Crystal record: Cd2GeSiN4 (P21)

Cd2GeSiN4 was built from Zn2GeSiN4 (P21) by replacing Zn by Cd.

We optimised the atoms and lattice with plane-wave PBEsol in VASP, keeping the symmetry. We then ran the hybrid HSE06@PBE (GPAW) on the result. For comparison we relaxed it with the machine-learned potential PET-OMAD-S.

Computing times, on virtual CPUs of a shared server
Method | k-points | One run
PBEsol (VASP) | 5×5×4 | not given
r2SCAN+rVV10 (VASP) | 5×5×4 | not given
HSE06@PBE (GPAW) | 3×3×2 | 3.6 min on 4 CPUs
PET-OMAD-S | n/a | under 1 s on 1 CPU
One run is the wall time to compute the 16-atom cell from scratch, at fixed geometry with those k-points, plus any analysis of its bands, orbitals and charges, which differs between methods.

The HSE06@PBE k-mesh misses a band edge, which was reached by a step of 0.17 eV along the PBEsol bands.

The crystal is monoclinic (P21). Its primitive cell in fractional coordinates:
a, b, c = 5.505, 5.337, 6.778 Å; α, β, γ = 90°, 90.36°, 90°
N 0.4521 0.8527 0.404
N 0.5479 0.3527 0.596
N 0.0397 0.3288 0.9209
N 0.9603 0.8288 0.0791
N 0.372 0.9227 0.8434
N 0.628 0.4227 0.1566
N 0.1074 0.4235 0.3328
N 0.8926 0.9235 0.6672
Si 0.065 0.0039 0.8785
Si 0.935 0.5039 0.1215
Cd 0.0716 0.003 0.3717
Cd 0.9284 0.503 0.6283
Cd 0.414 0.5051 0.8799
Cd 0.586 0.0051 0.1201
Ge 0.4341 0.5082 0.371
Ge 0.5659 0.0082 0.629

Property | Method and value
Band gap (eV) | PBEsol gives 1.38, HSE06@PBE gives 2.55
Formation energy (eV/atom) | PBEsol gives −0.393, PET-OMAD-S gives −0.394
Volume per atom (Å³) | PBEsol gives 12.44, PET-OMAD-S gives 12.42
Bulk modulus (GPa) | PET-OMAD-S gives 166
Harmonic-mean electron mass (m_e) | PBEsol gives 0.217
Harmonic-mean hole mass (m_e) | PBEsol gives 1.11

In PBEsol the gap is indirect; the valence edge is mainly N p; the conduction edge is mainly N s and Cd s.

At 0 K, PET-OMAD-S finds no imaginary vibration in a supercell of 64 atoms.